Relaxed structures: MoReSe4

Biaxial strain was applied to a sheet of MoReSe4 in its plane. Positive strain is tensile. Only the atoms relaxed in the strained cells.

A sheet of MoReSe4, -1.5% biaxial strain in its plane, relaxed in PBEsol (VASP):
6
Lattice="5.602 0 0 0 3.1414 0 0 0 16.5023" pbc="T T F"
Se 0.925 1.571 6.436
Se 3.755 0 6.646
Mo 0.154 0 8.251
Re 2.624 1.571 8.251
Se 3.755 0 9.857
Se 0.925 1.571 10.066

A sheet of MoReSe4, -0.75% biaxial strain in its plane, relaxed in PBEsol (VASP):
6
Lattice="5.6446 0 0 0 3.1653 0 0 0 16.5023" pbc="T T F"
Se 0.932 1.583 6.447
Se 3.783 0 6.659
Mo 0.158 0 8.251
Re 2.642 1.583 8.251
Se 3.783 0 9.843
Se 0.932 1.583 10.056

A sheet of MoReSe4, +0.75% biaxial strain in its plane, relaxed in PBEsol (VASP):
6
Lattice="5.73 0 0 0 3.2131 0 0 0 16.5023" pbc="T T F"
Se 0.946 1.607 6.471
Se 3.839 0 6.683
Mo 0.162 0 8.251
Re 2.682 1.607 8.251
Se 3.839 0 9.82
Se 0.946 1.607 10.031

A sheet of MoReSe4, +1.5% biaxial strain in its plane, relaxed in PBEsol (VASP):
6
Lattice="5.7726 0 0 0 3.2371 0 0 0 16.5023" pbc="T T F"
Se 0.953 1.619 6.486
Se 3.867 0 6.693
Mo 0.161 0 8.251
Re 2.706 1.619 8.251
Se 3.867 0 9.809
Se 0.953 1.619 10.016
